Relaxed structures from a DFT study of GaN (P63mc) with Sn on 2.78% of the Ga sites (1.2×10²¹ cm⁻³); periodic array of neutral dopants, at the undoped r2SCAN lattice

They can include metastable forms, forms that only their symmetry keeps from distorting, and reference structures, such as a clean host or a free molecule. Many lattices were held, and may come from another functional.

A doped cell (35 Ga, 36 N and 1 Sn atoms), relaxed in r2SCAN on the undoped crystal's lattice:
72
Lattice="4.7758 -8.2719 0 -4.7758 -8.2719 0 0 0 -10.3689" pbc="T T T"
Ga 0 -14.706 -10.366
N 0 -14.706 -8.399
N -1.603 -11.943 -8.423
N 1.603 -11.943 -8.423
N -3.185 -9.203 -8.424
N 0 -9.191 -8.417
N 3.185 -9.203 -8.423
N -1.582 -6.427 -8.424
N 1.582 -6.427 -8.424
N 0 -3.676 -8.416
Ga 0 -12.842 -7.829
Ga -1.591 -10.109 -7.782
Ga 1.591 -10.109 -7.782
Ga -3.162 -7.366 -7.829
Ga 0 -7.354 -7.782
Ga 3.162 -7.366 -7.829
Ga -1.589 -4.594 -7.78
Ga 1.589 -4.594 -7.78
Ga 0 -1.842 -7.78
N 0 -12.769 -5.868
N -3.098 -7.402 -5.868
N 3.098 -7.402 -5.868
N -1.587 -10.107 -5.83
N 1.587 -10.107 -5.83
N 0 -7.359 -5.829
N -1.593 -4.596 -5.824
N 1.593 -4.596 -5.824
N 0 -1.837 -5.824
Sn 0 -14.705 -5.182
Ga -1.615 -11.919 -5.178
Ga 1.615 -11.919 -5.178
Ga -3.17 -9.225 -5.179
Ga 0 -9.191 -5.183
Ga 3.17 -9.225 -5.179
Ga -1.556 -6.428 -5.178
Ga 1.555 -6.428 -5.178
Ga 0 -3.676 -5.186
N -1.591 -11.949 -3.229
N 1.591 -11.949 -3.229
N -3.184 -9.189 -3.23
N 0 -9.191 -3.234
N 3.184 -9.189 -3.23
N -1.593 -6.435 -3.229
N 1.594 -6.435 -3.229
N 0 -3.676 -3.236
N 0 -14.705 -3.112
Ga -1.589 -10.108 -2.589
Ga 1.589 -10.108 -2.589
Ga 0 -7.356 -2.589
Ga -1.589 -4.594 -2.59
Ga 1.589 -4.594 -2.59
Ga 0 -1.841 -2.591
Ga 0 -12.832 -2.547
Ga -3.154 -7.37 -2.547
Ga 3.154 -7.37 -2.547
N 0 -12.859 -0.61
N -1.59 -10.109 -0.642
N 1.589 -10.109 -0.642
N -3.177 -7.357 -0.611
N 0 -7.355 -0.642
N 3.177 -7.357 -0.611
N -1.59 -4.594 -0.643
N 1.59 -4.594 -0.643
N 0 -1.841 -0.643
Ga -1.603 -11.942 -0.001
Ga 1.603 -11.942 -0.001
Ga -3.184 -9.204 -0.002
Ga 0 -9.191 0
Ga 3.183 -9.204 -0.001
Ga -1.582 -6.428 -0.001
Ga 1.581 -6.428 -0.002
Ga 0 -3.677 0
